Relaxed structures: Cd3S2Se

In Cd3S2Se, one Cd atom in 12 (next to 4 S) was replaced by Al, Zn or Ga. All runs used one cell of 24 atoms, in which the atoms and the lattice relaxed.

Cd3S2Se (Pmn21), relaxed in N12 (VASP):
{"group": "Pmn2_1", "cell": {"a": 4.185, "b": 12.58, "c": 5.911}, "sites": [["Cd", "2a", 0, 0.0815, 0.0081], ["Cd", "2a", 0, 0.4094, 0.9838], ["Cd", "2a", 0, 0.7586, 0.0074], ["S", "2a", 0, 0.242, 0.7493], ["S", "2a", 0, 0.9198, 0.7511], ["Se", "2a", 0, 0.5875, 0.7504]]}

Cd3S2Se (Pmn21), relaxed in r2SCAN+D4 (our DFT code):
{"group": "Pmn2_1", "cell": {"a": 4.199, "b": 12.619, "c": 5.929}, "sites": [["Cd", "2a", 0, 0.0816, 0.0084], ["Cd", "2a", 0, 0.4097, 0.9837], ["Cd", "2a", 0, 0.7584, 0.007], ["S", "2a", 0, 0.2421, 0.7491], ["S", "2a", 0, 0.9199, 0.7511], ["Se", "2a", 0, 0.5875, 0.7507]]}

Cd3S2Se (Pmn21), relaxed in r2SCAN0 (our DFT code):
{"group": "Pmn2_1", "cell": {"a": 4.199, "b": 12.621, "c": 5.935}, "sites": [["Cd", "2a", 0, 0.0817, 0.008], ["Cd", "2a", 0, 0.4099, 0.9841], ["Cd", "2a", 0, 0.7581, 0.0068], ["S", "2a", 0, 0.2424, 0.7493], ["S", "2a", 0, 0.9197, 0.7514], ["Se", "2a", 0, 0.5874, 0.7505]]}

Cd3S2Se (Pmn21), relaxed in HSE06 (our DFT code):
{"group": "Pmn2_1", "cell": {"a": 4.22, "b": 12.685, "c": 5.964}, "sites": [["Cd", "2a", 0, 0.0817, 0.0077], ["Cd", "2a", 0, 0.4097, 0.9845], ["Cd", "2a", 0, 0.7582, 0.0068], ["S", "2a", 0, 0.2425, 0.7493], ["S", "2a", 0, 0.9197, 0.7513], ["Se", "2a", 0, 0.5873, 0.7505]]}

Al substituting for Cd (next to 4 S) in Cd3S2Se (Pmn21), 1 in 12, relaxed in r2SCAN (our DFT code):
24
Lattice="-4.2199 0.0011 -5.9078 4.2199 0.0011 -5.9078 0 -12.6524 0.0023" pbc="T T T"
Al 0 -11.625 -11.795
Cd 0 -7.519 -11.757
S 0 -9.794 -10.405
Se 0 -5.223 -10.398
S 0 -0.813 -10.418
Cd -2.093 -5.179 -8.787
Cd 2.093 -5.179 -8.787
Se -2.094 -7.454 -7.417
Se 2.094 -7.454 -7.417
S -2.097 -3.038 -7.408
S 2.097 -3.038 -7.408
S -2.323 -11.632 -7.212
S 2.323 -11.632 -7.212
Cd 0 -11.62 -5.953
Cd 0 -3.069 -5.961
Cd 0 -7.45 -5.815
S 0 -9.585 -4.438
Se 0 -5.214 -4.433
S 0 -1.013 -4.45
Cd -2.075 -9.638 -2.981
Cd 2.075 -9.638 -2.981
Cd -2.074 -0.986 -2.988
Cd 2.074 -0.986 -2.988
Cd 0 -3.02 -0.075

Al substituting for Cd (next to 4 S) in Cd3S2Se (Pmn21), 1 in 12, relaxed in PBEsol (our DFT code):
24
Lattice="-4.1838 0 -5.8613 4.1838 0 -5.8613 0 -12.5336 -0.0001" pbc="T T T"
Al 0 -11.518 -11.711
Cd 0 -7.453 -11.666
S 0 -9.685 -10.314
Se 0 -5.177 -10.317
S 0 -0.827 -10.326
Cd -2.074 -5.128 -8.721
Cd 2.074 -5.128 -8.721
Se -2.076 -7.381 -7.358
Se 2.076 -7.381 -7.358
S -2.08 -3.012 -7.347
S 2.08 -3.012 -7.347
S -2.276 -11.526 -7.171
S 2.276 -11.526 -7.171
Cd 0 -11.512 -5.9
Cd 0 -3.041 -5.917
Cd 0 -7.385 -5.771
S 0 -9.494 -4.4
Se 0 -5.167 -4.399
S 0 -1.009 -4.412
Cd -2.06 -9.546 -2.96
Cd 2.06 -9.546 -2.96
Cd -2.059 -0.979 -2.966
Cd 2.059 -0.979 -2.966
Cd 0 -2.992 -0.075

Al substituting for Cd (next to 4 S) in Cd3S2Se (Pmn21), 1 in 12, relaxed in N12 (VASP):
24
Lattice="-4.1882 -0.0007 -5.8725 4.1882 -0.0007 -5.8725 0 -12.5735 -0.0016" pbc="T T T"
Al 0 -11.559 -11.73
Cd 0 -7.477 -11.674
S 0 -0.805 -10.366
S 0 -9.753 -10.35
Se 0 -5.19 -10.323
Cd -2.086 -5.147 -8.732
Cd 2.086 -5.147 -8.732
Se -2.083 -7.411 -7.369
Se 2.083 -7.411 -7.369
S -2.085 -3.017 -7.368
S 2.085 -3.017 -7.368
S -2.311 -11.565 -7.173
S 2.311 -11.565 -7.173
Cd 0 -11.547 -5.907
Cd 0 -3.047 -5.939
Cd 0 -7.407 -5.786
S 0 -9.525 -4.415
Se 0 -5.179 -4.416
S 0 -1.011 -4.429
Cd -2.057 -9.577 -2.966
Cd 2.057 -9.577 -2.966
Cd -2.056 -0.982 -2.975
Cd 2.056 -0.982 -2.975
Cd 0 -3.005 -0.075

Zn substituting for Cd (next to 4 S) in Cd3S2Se (Pmn21), 1 in 12, relaxed in r2SCAN (our DFT code):
24
Lattice="-4.1836 0.0007 -5.8933 4.1836 0.0007 -5.8933 0 -12.6122 0.0015" pbc="T T T"
Cd 0 -7.519 -11.691
S 0 -9.706 -10.362
Se 0 -5.206 -10.367
S 0 -0.863 -10.372
Cd -2.079 -5.164 -8.749
Cd 2.079 -5.164 -8.749
Se -2.088 -7.432 -7.396
Se 2.088 -7.432 -7.396
S -2.088 -3.029 -7.385
S 2.088 -3.029 -7.385
S -2.217 -11.599 -7.255
S 2.217 -11.599 -7.255
Cd 0 -11.581 -5.955
Cd 0 -3.042 -5.937
Cd 0 -7.446 -5.8
S 0 -9.562 -4.417
Se 0 -5.201 -4.431
S 0 -1.003 -4.429
Cd -2.094 -9.626 -2.981
Cd 2.094 -9.626 -2.981
Cd -2.094 -0.967 -2.987
Cd 2.094 -0.967 -2.987
Zn 0 -11.586 -0.013
Cd 0 -2.981 -0.036

Zn substituting for Cd (next to 4 S) in Cd3S2Se (Pmn21), 1 in 12, relaxed in PBEsol (our DFT code):
24
Lattice="-4.1463 0.0006 -5.8464 4.1463 0.0006 -5.8464 0 -12.4977 0.0012" pbc="T T T"
Cd 0 -7.453 -11.598
S 0 -9.617 -10.279
Se 0 -5.161 -10.285
S 0 -0.859 -10.289
Cd -2.06 -5.113 -8.679
Cd 2.06 -5.113 -8.679
Se -2.069 -7.362 -7.337
Se 2.069 -7.362 -7.337
S -2.069 -3 -7.324
S 2.069 -3 -7.324
S -2.192 -11.494 -7.201
S 2.192 -11.494 -7.201
Cd 0 -11.477 -5.906
Cd 0 -3.013 -5.89
Cd 0 -7.383 -5.753
S 0 -9.477 -4.38
Se 0 -5.155 -4.396
S 0 -0.994 -4.392
Cd -2.078 -9.538 -2.958
Cd 2.078 -9.538 -2.958
Cd -2.077 -0.959 -2.964
Cd 2.077 -0.959 -2.964
Zn 0 -11.482 -0.017
Cd 0 -2.955 -0.036

Zn substituting for Cd (next to 4 S) in Cd3S2Se (Pmn21), 1 in 12, relaxed in N12 (VASP):
24
Lattice="-4.1545 0.0003 -5.8582 4.1545 0.0003 -5.8582 0 -12.5214 0.0006" pbc="T T T"
Cd 0 -7.464 -11.613
S 0 -9.637 -10.299
Se 0 -5.168 -10.291
S 0 -0.864 -10.311
Cd -2.071 -5.127 -8.691
Cd 2.071 -5.127 -8.691
Se -2.075 -7.38 -7.345
Se 2.075 -7.38 -7.345
S -2.075 -3.005 -7.342
S 2.075 -3.005 -7.342
S -2.198 -11.517 -7.22
S 2.198 -11.517 -7.22
Cd 0 -11.498 -5.921
Cd 0 -3.016 -5.912
Cd 0 -7.393 -5.762
S 0 -9.495 -4.394
Se 0 -5.159 -4.405
S 0 -0.995 -4.409
Cd -2.077 -9.556 -2.967
Cd 2.077 -9.556 -2.967
Cd -2.076 -0.961 -2.975
Cd 2.076 -0.961 -2.975
Zn 0 -11.505 -0.013
Cd 0 -2.964 -0.039

Zn substituting for Cd (next to 4 S) in Cd3S2Se (Pmn21), 1 in 12, relaxed in r2SCAN0 (our DFT code):
24
Lattice="-4.1691 0.0007 -5.8798 4.1691 0.0007 -5.8798 0 -12.5668 0.0015" pbc="T T T"
Cd 0 -7.484 -11.664
S 0 -9.661 -10.337
Se 0 -5.187 -10.339
S 0 -0.867 -10.347
Cd -2.073 -5.149 -8.73
Cd 2.073 -5.149 -8.73
Se -2.081 -7.403 -7.376
Se 2.081 -7.403 -7.376
S -2.081 -3.022 -7.367
S 2.081 -3.022 -7.367
S -2.201 -11.556 -7.247
S 2.201 -11.556 -7.247
Cd 0 -11.539 -5.937
Cd 0 -3.033 -5.923
Cd 0 -7.417 -5.787
S 0 -9.525 -4.407
Se 0 -5.183 -4.42
S 0 -1 -4.419
Cd -2.087 -9.585 -2.973
Cd 2.087 -9.585 -2.973
Cd -2.086 -0.968 -2.98
Cd 2.086 -0.968 -2.98
Zn 0 -11.543 -0.015
Cd 0 -2.976 -0.035

Zn substituting for Cd (next to 4 S) in Cd3S2Se (Pmn21), 1 in 12, relaxed in HSE06 (our DFT code):
24
Lattice="-4.1903 0.0006 -5.9118 4.1903 0.0006 -5.9118 0 -12.6277 0.0013" pbc="T T T"
Cd 0 -7.521 -11.733
S 0 -9.704 -10.392
Se 0 -5.214 -10.393
S 0 -0.877 -10.402
Cd -2.084 -5.171 -8.781
Cd 2.084 -5.171 -8.781
Se -2.091 -7.437 -7.416
Se 2.091 -7.437 -7.416
S -2.091 -3.039 -7.406
S 2.091 -3.039 -7.406
S -2.207 -11.612 -7.29
S 2.207 -11.612 -7.29
Cd 0 -11.595 -5.963
Cd 0 -3.048 -5.955
Cd 0 -7.456 -5.821
S 0 -9.57 -4.429
Se 0 -5.209 -4.445
S 0 -1.007 -4.442
Cd -2.097 -9.63 -2.989
Cd 2.097 -9.63 -2.989
Cd -2.096 -0.975 -2.994
Cd 2.096 -0.975 -2.994
Zn 0 -11.6 -0.015
Cd 0 -2.993 -0.037

Ga substituting for Cd (next to 4 S) in Cd3S2Se (Pmn21), 1 in 12, relaxed in r2SCAN (our DFT code):
24
Lattice="-4.2222 0.0006 -5.9138 4.2222 0.0006 -5.9138 0 -12.6552 0.0012" pbc="T T T"
Cd 0 -7.507 -11.752
S 0 -9.75 -10.411
Se 0 -5.222 -10.386
S 0 -0.86 -10.422
Cd -2.099 -5.181 -8.786
Cd 2.099 -5.181 -8.786
Se -2.1 -7.452 -7.412
Se 2.1 -7.452 -7.412
S -2.102 -3.043 -7.404
S 2.102 -3.043 -7.404
S -2.255 -11.637 -7.271
S 2.255 -11.637 -7.271
Cd 0 -11.622 -5.966
Cd 0 -3.067 -5.961
Cd 0 -7.458 -5.818
S 0 -9.593 -4.435
Se 0 -5.217 -4.434
S 0 -1.01 -4.448
Cd -2.094 -9.627 -2.992
Cd 2.094 -9.627 -2.992
Cd -2.093 -1 -2.999
Cd 2.093 -1 -2.999
Cd 0 -3.032 -0.061
Ga 0 -11.629 -0.013

Ga substituting for Cd (next to 4 S) in Cd3S2Se (Pmn21), 1 in 12, relaxed in PBEsol (our DFT code):
24
Lattice="-4.1846 0.0002 -5.8686 4.1846 0.0002 -5.8686 0 -12.5395 0.0005" pbc="T T T"
Cd 0 -7.441 -11.664
S 0 -9.648 -10.322
Se 0 -5.178 -10.309
S 0 -0.869 -10.334
Cd -2.079 -5.13 -8.721
Cd 2.079 -5.13 -8.721
Se -2.082 -7.379 -7.356
Se 2.082 -7.379 -7.356
S -2.084 -3.017 -7.346
S 2.084 -3.017 -7.346
S -2.216 -11.532 -7.226
S 2.216 -11.532 -7.226
Cd 0 -11.516 -5.911
Cd 0 -3.039 -5.919
Cd 0 -7.393 -5.776
S 0 -9.503 -4.399
Se 0 -5.171 -4.402
S 0 -1.005 -4.412
Cd -2.076 -9.537 -2.969
Cd 2.076 -9.537 -2.969
Cd -2.075 -0.993 -2.976
Cd 2.075 -0.993 -2.976
Cd 0 -3.006 -0.061
Ga 0 -11.523 -0.016

Ga substituting for Cd (next to 4 S) in Cd3S2Se (Pmn21), 1 in 12, relaxed in N12 (VASP):
24
Lattice="-4.1906 -0.0002 -5.8799 4.1906 -0.0002 -5.8799 0 -12.5756 -0.0005" pbc="T T T"
Cd 0 -7.46 -11.667
S 0 -9.701 -10.361
S 0 -0.852 -10.376
Se 0 -5.187 -10.309
Cd -2.091 -5.15 -8.726
Cd 2.091 -5.15 -8.726
Se -2.089 -7.407 -7.361
Se 2.089 -7.407 -7.361
S -2.089 -3.023 -7.361
S 2.089 -3.023 -7.361
S -2.229 -11.567 -7.244
S 2.229 -11.567 -7.244
Cd 0 -11.548 -5.916
Cd 0 -3.045 -5.934
Cd 0 -7.412 -5.782
S 0 -9.531 -4.41
Se 0 -5.181 -4.409
S 0 -1.006 -4.424
Cd -2.08 -9.561 -2.979
Cd 2.08 -9.561 -2.979
Cd -2.078 -1 -2.987
Cd 2.078 -1 -2.987
Cd 0 -3.017 -0.058
Ga 0 -11.557 -0.04

Ga substituting for Cd (next to 4 S) in Cd3S2Se (Pmn21), 1 in 12, relaxed in r2SCAN+D4 (our DFT code):
24
Lattice="-4.207 0.0006 -5.8862 4.207 0.0006 -5.8862 0 -12.6084 0.0013" pbc="T T T"
Cd 0 -7.482 -11.693
S 0 -9.716 -10.36
S 0 -0.856 -10.372
Se 0 -5.202 -10.338
Cd -2.09 -5.162 -8.741
Cd 2.09 -5.162 -8.741
Se -2.093 -7.426 -7.378
Se 2.093 -7.426 -7.378
S -2.095 -3.03 -7.368
S 2.095 -3.03 -7.368
S -2.247 -11.595 -7.237
S 2.247 -11.595 -7.237
Cd 0 -11.579 -5.946
Cd 0 -3.054 -5.933
Cd 0 -7.432 -5.788
S 0 -9.56 -4.415
Se 0 -5.197 -4.412
S 0 -1.003 -4.427
Cd -2.087 -9.593 -2.979
Cd 2.087 -9.593 -2.979
Cd -2.086 -0.995 -2.987
Cd 2.086 -0.995 -2.987
Cd 0 -3.019 -0.059
Ga 0 -11.586 -0.015
